Orthorhombic Cd6S5Se from first principles

This crystal was built from Zn6S5Se (Pmm2; itself made from ZnS by substitution) by replacing Zn by Cd.

We optimised the atoms and lattice with plane-wave r2SCAN in our DFT code, keeping the symmetry. For comparison we relaxed it with the hybrid HSE06 (VASP).

Computing times, on virtual CPUs of a shared AMD EPYC server
Method | k-points | One run
r2SCAN (our DFT code) | 6×2×4 | 1.7 min on 1 CPU
r2SCAN+D4 (VASP) | 6×2×4 | not given
TASK (VASP) | 6×2×4 | not given
B1WC (VASP) | 4×1×3 | not given
HSE06 (VASP) | 5×2×3 | not given
One run is the wall time to compute the 12-atom cell from scratch, at fixed geometry with those k-points, plus any analysis of its bands, orbitals and charges, which differs between methods. Semilocal runs correct the energies, forces and stresses of HSE06 (VASP) for a coarse k-mesh, and a single run's time leaves them out.

The formation energy's elemental references include the S8 molecule. For the thermal conductivity, force constants were fitted to randomly displaced supercells, with k-meshes of their own, for the phonons' Boltzmann equation with three-phonon, four-phonon and isotope scattering. The crystal is perfect, ordered and at its 0 K volume, and conduction and scattering by electrons are left out. With r2SCAN or PBEsol, half of about 90 measured crystals came within a fifth and nine in ten within a factor of 2, not counting the softest and most anharmonic, for which no value is given. A random alloy can conduct several times less than an ordered one, and tens of times less if its masses differ widely. A learned potential lacks long-range dipole forces, and is typically 10 to 25% from DFT. The HSE06 k-mesh is coarse, which can put its gap about 0.1 eV off.

The crystal is orthorhombic, Pmm2 (No. 25), with a = 4.187 Å, b = 12.567 Å, c = 5.914 Å. Its sites are S 2h (1/2, 0.3289, 0.249), 2g (0, 0.1634, 0.750), 1c (1/2, 0, 0.251); Cd 2g (0, 0.3265, 0.004), 2h (1/2, 0.1650, 0.504), 1a (0, 0, 0.005), 1d (1/2, 1/2, 0.480); Se 1b (0, 1/2, 0.751).

Property | Method and value
Band gap (eV) | r2SCAN gives 1.35, HSE06 gives 1.87
Formation energy (eV/atom) | r2SCAN gives −0.812, HSE06 gives −0.742
Volume per atom (Å³) | r2SCAN gives 25.93, HSE06 gives 26.10
Mean lattice thermal conductivity at 300 K (W/(m K)) | r2SCAN gives 8.6

In r2SCAN the gap is direct; the valence edge is mainly Se p and S p; the conduction edge is mainly Cd s and S s. Local-orbital LDA in the program PySCF disagrees on the band gap, giving 0.59 eV. PBEsol in our DFT code disagrees on the band gap, giving 0.82 eV.

At 0 K, r2SCAN finds no imaginary vibration at the zone centre.